Mn2GeSe4 (I-42m)

The starting structure is a calculated one from the Alexandria database (agm002162790).

Method
Structure relaxed by PBEsol in the program VASP. Also run on that structure: the hybrid HSE06 (our DFT code). Relaxed separately: the machine-learned potential MACE-MPA-0.

Computing times, on virtual CPUs of a shared AMD EPYC server
Method | k-points | One run
PBEsol (VASP) | 7×7×7 | not given
r2SCAN (our DFT code) | 7×7×7 | 88 s on 1 CPU
HSE12s (our DFT code) | 3×3×3 | 64 s on 2 CPUs
HSE06 (our DFT code) | 3×3×3 | 65 s on 2 CPUs
MACE-MPA-0 | n/a | under 1 s on 1 CPU
PBEsol+DMFT (w2dynamics) | 6×6×6 | not given
One run is the wall time to compute the 7-atom cell from scratch, at fixed geometry with those k-points, plus any analysis of its bands, orbitals and charges, which differs between methods. Semilocal runs correct the energies, forces and stresses of HSE12s (our DFT code) and HSE06 (our DFT code) for a coarse k-mesh, and a single run's time leaves them out. DMFT's k-points and times are for primitive cells, which can have fewer atoms, and one run covers its bands and all the iterations of its loop.

The formation energy's elemental references include antiferromagnetic fcc Mn. The anisotropy is the energy with the spins across an axis, as a mean over such directions, less that with them along it. Here that axis is the magnetic structure's main axis of symmetry. It is the spin-orbit part alone, with no dipolar or shape energy, for a perfectly ordered crystal at 0 K, from the magnetic force theorem on a finer k-mesh than the one listed (in the first method, 11×11×11). In tests on six insulators of Cr or Mn, PBEsol missed by up to 0.25 meV per magnetic atom, so a smaller value's sign is uncertain. The HSE06 k-mesh is coarse, which can put its gap about 0.05 eV off. Bulk Mn2GeSe4 was computed with one antiparallel order, which can lower its symmetry. At its relaxed geometry under PBEsol, the parallel order ends about 265 meV per magnetic atom higher, and no other order was tried.

Structure
The crystal is tetragonal, I-42m (No. 121), with a = 5.519 Å, c = 10.989 Å. Its sites are Mn 4d (0, 1/2, 1/4); Ge 2a (0, 0, 0); Se 8i (0.240, 0.240, 0.3841).

Properties
Property | PBEsol | HSE06 | MACE-MPA-0
Band gap (eV) | 0.70 | 2.02 | n/a
Formation energy (eV/atom) | −0.283 | n/a | −0.365
Volume per atom (Å³) | 23.91 | n/a | 26.32
Magnetocrystalline anisotropy (positive for an easy axis), in meV/atom | −0.107 | n/a | n/a

In PBEsol the gap is indirect; the valence edge is mainly Mn d and Se p; the conduction edge is mainly Mn d. r2SCAN in our DFT code disagrees on the formation energy, giving −0.676 eV/atom. Dynamical mean-field theory (PBEsol+DMFT in w2dynamics; U = 6 eV and J = 0.76 eV on Mn d; a static U of 3 eV on Se p) describes the paramagnet at 600 K. Such results depend on U and J, and a gap is typically 0.6 eV off. The paramagnet is an insulator, whose states are 27% Mn d just below the gap and 8% just above. It has a gap of about 1.1 eV and unscreened d moments of up to 4.7 μB.

Stability
At 0 K, PBEsol finds no imaginary vibration at the zone centre.